Monoclinic AgNiF4 from first principles

The starting structure is that of LiCoF4 (P21/c), with Co replaced by Ni, and Li replaced by Ag.

VASP relaxed the atoms and the lattice in PBE+U, with PBE PAW potentials (F, Ni_pv, Ag), a 520 eV cutoff, Gaussian smearing of 0.05 eV, U = 6.2 eV on Ni d and 4×5×4 k-points along the computed cell's own vectors. r2SCAN was run once at that geometry, with no U, from the same starting spins. The spins are collinear and spin–orbit coupling is left out, so no moment has an orbital part. An atom's moment is the part within a sphere round it, so the atoms' moments needn't add up to the cell's. In a test, such moments on V to Ni lay typically 0.2 to 0.4 μB from measured ordered moments. In a test, a search of spin orders like the one below ended with antiparallel spins for three in four known antiferromagnets, and with parallel ones for seven in eight ferromagnets.

Computing times, on virtual CPUs of a shared Intel Xeon server
Method | k-points | Work | Runs | Total CPU time
PBE+U (VASP) | 4×5×4 | 1 cell of 12 atoms, relaxed | 16 | 14 h
r2SCAN (VASP) | 4×5×4 | 1 cell of 12 atoms, fixed geometry | 1 | 51 min
A total includes any relaxation, mostly from another method's geometry, and further runs for band edges, spin states, other properties or references, whose cells and meshes can differ.

The PBE+U formation energy is against the pure elements, each relaxed by the same method but with no U on Ni. It includes the fitted corrections of Wang et al. (2021) that the Materials Project uses: −0.462 eV for each F and −2.541 eV for each Ni. In a test on known compounds, such values lay typically 0.05 eV per atom from measured enthalpies, and over 0.18 in one case of ten. It doesn't show whether the crystal is stable against other compounds.

The crystal is monoclinic, P21/c (No. 14), with a = 5.757 Å, b = 4.922 Å, c = 5.822 Å, β = 107.0°. These and the sites are of the conventional cell, and the computed one has 12 atoms.

Element | Site | Position | Spin moment in PBE+U (μB) | Spin moment in r2SCAN (μB)
F | 4e | 0.1326, 0.2057, 0.3190 | −0.03 | 0.01
F | 4e | 0.3268, 0.8295, 0.0973 | −0.10 | −0.08
Ni | 2a | 0, 0, 0 | 1.82 | 1.68
Ag | 2d | 1/2, 0, 1/2 | −0.55 | −0.55

Property | Method and value
Net spin moment of the 12-atom cell | PBE+U gives 2.00 μB, r2SCAN gives 2.00 μB
Formation energy | PBE+U gives −1.869 eV/atom
Volume | PBE+U gives 13.15 Å³ per atom

In PBE+U the state given has antiparallel spins that don't cancel, and a gap at the computed k-points. Its spins started with sizes of 1 μB on Ni. The crystal was first relaxed from a start with parallel spins, and two other patterns of signs were then tried at that geometry. The first state is the one given. The nearest other had antiparallel spins that cancel, and lay 101 meV per atom of Ni above it. An order that wasn't tried may lie lower. The relaxation kept the symmetry of the atoms and their starting spins. Any distortions of under 0.02 Å were then averaged out.